Relaxed structures: Rb4TiVF10

In Rb4TiVF10, every Rb atom was replaced by Na, K or Cs. Each began in the structure of Rb4TiVF10, and the atoms and the lattice relaxed within its symmetry.

Cs4TiVF10 (C2/m), held on the lattice of Rb4TiVF10, spin-polarized, relaxed in PBEsol (Quantum ESPRESSO):
{"group": "C2/m", "cell": {"a": 7.468, "b": 11.637, "c": 7.467, "beta": 115.79}, "sites": [["Cs", "4g", 0, 0.3318, 0], ["Cs", "4h", 0, 0.1638, 0.5], ["F", "4i", 0.2478, 0.5, 0.7477], ["F", "8j", 0.1047, 0.3821, 0.3961], ["F", "8j", 0.1066, 0.1185, 0.8923], ["Ti", "2d", 0, 0.5, 0.5], ["V", "2a", 0, 0, 0]]}
